Relaxed structures: W2MoS3Se3

Biaxial strain was applied to W2MoS3Se3 in the (001) plane. Positive strain is tensile. Indices refer to the conventional cell of the ordered crystal (Cm). The atoms and the rest of the lattice relaxed, so that the only stress is the imposed one.

W2MoS3Se3 (Cm), -1.5% biaxial strain in the (001) plane, relaxed in PBE+D3(BJ) (GPAW):
{"group": "Cm", "cell": {"a": 16.463, "b": 3.169, "c": 6.543, "beta": 105.97}, "sites": [["Mo", "2a", 0.3345, 0, 0.0027], ["S", "2a", 0.0846, 0, 0.756], ["S", "2a", 0.1383, 0, 0.2579], ["S", "2a", 0.4728, 0, 0.2515], ["Se", "2a", 0.2466, 0.5, 0.7329], ["Se", "2a", 0.3082, 0.5, 0.2753], ["Se", "2a", 0.4166, 0, 0.7293], ["W", "2a", 0.0017, 0, 0.0056], ["W", "2a", 0.1654, 0.5, 0.0072]]}

W2MoS3Se3 (Cm), -0.75% biaxial strain in the (001) plane, relaxed in PBE+D3(BJ) (GPAW):
{"group": "Cm", "cell": {"a": 16.588, "b": 3.193, "c": 6.522, "beta": 106.19}, "sites": [["Mo", "2a", 0.1654, 0.5, 0.9973], ["S", "2a", 0.0271, 0.5, 0.7488], ["S", "2a", 0.3616, 0.5, 0.7423], ["S", "2a", 0.4155, 0.5, 0.2439], ["Se", "2a", 0.0834, 0.5, 0.2704], ["Se", "2a", 0.1918, 0, 0.7251], ["Se", "2a", 0.2535, 0, 0.2666], ["W", "2a", 0.3348, 0, 0.9929], ["W", "2a", 0.4982, 0.5, 0.9944]]}

W2MoS3Se3 (Cm), +0.75% biaxial strain in the (001) plane, relaxed in PBE+D3(BJ) (GPAW):
{"group": "Cm", "cell": {"a": 16.839, "b": 3.241, "c": 6.478, "beta": 106.57}, "sites": [["Mo", "2a", 0.1653, 0.5, 0.9972], ["S", "2a", 0.0269, 0.5, 0.7494], ["S", "2a", 0.3616, 0.5, 0.7426], ["S", "2a", 0.4156, 0.5, 0.2437], ["Se", "2a", 0.0832, 0.5, 0.2699], ["Se", "2a", 0.1921, 0, 0.7259], ["Se", "2a", 0.2535, 0, 0.2657], ["W", "2a", 0.3351, 0, 0.993], ["W", "2a", 0.498, 0.5, 0.9943]]}

W2MoS3Se3 (Cm), +1.5% biaxial strain in the (001) plane, relaxed in PBE+D3(BJ) (GPAW):
{"group": "Cm", "cell": {"a": 16.964, "b": 3.265, "c": 6.456, "beta": 106.75}, "sites": [["Mo", "2a", 0.3348, 0, 0.0029], ["S", "2a", 0.0844, 0, 0.7564], ["S", "2a", 0.1385, 0, 0.2573], ["S", "2a", 0.4731, 0, 0.2503], ["Se", "2a", 0.2465, 0.5, 0.7347], ["Se", "2a", 0.3077, 0.5, 0.2737], ["Se", "2a", 0.4169, 0, 0.7304], ["W", "2a", 0.0022, 0, 0.0057], ["W", "2a", 0.1647, 0.5, 0.0069]]}

W2MoS3Se3 (Cm), +1.5% biaxial strain in the (001) plane, other dimensions held, relaxed in PBE+D3(BJ) (GPAW):
{"group": "Cm", "cell": {"a": 16.964, "b": 3.265, "c": 6.508, "beta": 106.62}, "sites": [["Mo", "2a", 0.3347, 0, 0.0029], ["S", "2a", 0.0846, 0, 0.7585], ["S", "2a", 0.1382, 0, 0.2553], ["S", "2a", 0.4729, 0, 0.2481], ["Se", "2a", 0.2468, 0.5, 0.7368], ["Se", "2a", 0.3075, 0.5, 0.2719], ["Se", "2a", 0.417, 0, 0.7323], ["W", "2a", 0.0021, 0, 0.0055], ["W", "2a", 0.1648, 0.5, 0.007]]}
